Relaxed structures: IrAg2Zn8

Films of IrAg2Zn8 were cut with (001) or (010) faces. Each has the bulk's composition, and bare surfaces. Indices refer to the conventional cell of the ordered crystal (Immm). The in-plane lattice was held at the bulk's, and all atoms relaxed.

IrAg2Zn8 (Immm), relaxed in PBEsol:
{"group": "Immm", "cell": {"a": 4.189, "b": 6.758, "c": 11.356}, "sites": [["Ag", "4i", 0, 0, 0.293], ["Ir", "2a", 0, 0, 0], ["Zn", "4h", 0, 0.2077, 0.5], ["Zn", "4j", 0, 0.5, 0.3522], ["Zn", "8l", 0, 0.2969, 0.1388]]}

The (001) surface of IrAg2Zn8 (Immm), 11.3 Å film, relaxed in r2SCAN:
22
Lattice="4.196 0 0 0 6.7807 0 0 0 23.3494" pbc="T T F"
Ag 0 0 6.522
Zn 2.098 1.448 7.099
Zn 2.098 5.333 7.099
Zn 0 3.39 7.219
Zn 0 1.411 8.797
Ir 2.098 3.39 8.795
Zn 0 5.369 8.797
Zn 2.098 1.412 10.398
Zn 2.098 5.369 10.398
Zn 0 3.39 10.508
Ag 0 0 11.131
Ag 2.098 3.39 12.218
Zn 2.098 0 12.841
Zn 0 1.978 12.951
Zn 0 4.802 12.951
Ir 0 0 14.555
Zn 2.098 1.979 14.553
Zn 2.098 4.802 14.553
Zn 2.098 0 16.131
Zn 0 1.942 16.25
Zn 0 4.838 16.25
Ag 2.098 3.39 16.828

The (001) surface of IrAg2Zn8 (Immm), 11.3 Å film, relaxed in PBEsol:
22
Lattice="4.1892 0 0 0 6.7571 0 0 0 23.3494" pbc="T T F"
Ag 0 0 6.574
Zn 2.095 1.425 7.157
Zn 2.095 5.332 7.157
Zn 0 3.379 7.263
Zn 0 1.395 8.837
Ir 2.095 3.379 8.827
Zn 0 5.362 8.837
Zn 2.095 1.38 10.404
Zn 2.095 5.377 10.404
Zn 0 3.379 10.514
Ag 0 0 11.176
Ag 2.095 3.379 12.173
Zn 2.095 0 12.835
Zn 0 1.998 12.945
Zn 0 4.759 12.945
Ir 0 0 14.522
Zn 2.095 1.984 14.513
Zn 2.095 4.774 14.513
Zn 2.095 0 16.087
Zn 0 1.954 16.192
Zn 0 4.804 16.192
Ag 2.095 3.379 16.775

The (010) surface of IrAg2Zn8 (Immm), 10.1 Å film, relaxed in r2SCAN:
33
Lattice="11.504 0 0 0 4.196 0 0 0 22.5685" pbc="T T F"
Zn 1.35 0 6.601
Zn 10.154 0 6.601
Zn 0 2.098 6.572
Zn 4.288 0 7.526
Zn 7.216 0 7.526
Ag 2.581 2.098 7.564
Ag 8.923 2.098 7.564
Ir 5.752 2.098 8.102
Zn 1.616 0 9.234
Zn 9.888 0 9.234
Zn 0 2.098 9.318
Zn 5.752 0 9.834
Zn 3.97 2.098 9.813
Zn 7.534 2.098 9.813
Ir 0 0 11.284
Ag 3.377 0 11.284
Ag 8.127 0 11.284
Zn 1.676 2.098 11.284
Zn 9.828 2.098 11.284
Zn 5.752 0 12.735
Zn 3.97 2.098 12.755
Zn 7.534 2.098 12.755
Zn 1.616 0 13.335
Zn 9.888 0 13.335
Zn 0 2.098 13.251
Ir 5.752 2.098 14.466
Zn 4.288 0 15.043
Zn 7.216 0 15.043
Ag 2.581 2.098 15.005
Ag 8.923 2.098 15.005
Zn 1.35 0 15.967
Zn 10.154 0 15.967
Zn 0 2.098 15.997

The (010) surface of IrAg2Zn8 (Immm), 10.1 Å film, relaxed in PBEsol:
33
Lattice="11.3563 0 0 0 4.1892 0 0 0 22.5685" pbc="T T F"
Zn 1.346 0 6.611
Zn 10.01 0 6.611
Zn 0 2.095 6.577
Zn 4.219 0 7.558
Zn 7.137 0 7.558
Ag 2.544 2.095 7.598
Ag 8.812 2.095 7.598
Ir 5.678 2.095 8.11
Zn 1.605 0 9.228
Zn 9.751 0 9.228
Zn 0 2.095 9.285
Zn 3.923 2.095 9.843
Zn 7.434 2.095 9.843
Zn 5.678 0 9.853
Ir 0 0 11.284
Ag 3.307 0 11.284
Ag 8.049 0 11.284
Zn 1.634 2.095 11.284
Zn 9.722 2.095 11.284
Zn 5.678 0 12.716
Zn 3.923 2.095 12.726
Zn 7.434 2.095 12.726
Zn 1.605 0 13.341
Zn 9.751 0 13.341
Zn 0 2.095 13.283
Ir 5.678 2.095 14.458
Zn 4.219 0 15.01
Zn 7.137 0 15.01
Ag 2.544 2.095 14.97
Ag 8.812 2.095 14.97
Zn 1.346 0 15.958
Zn 10.01 0 15.958
Zn 0 2.095 15.992
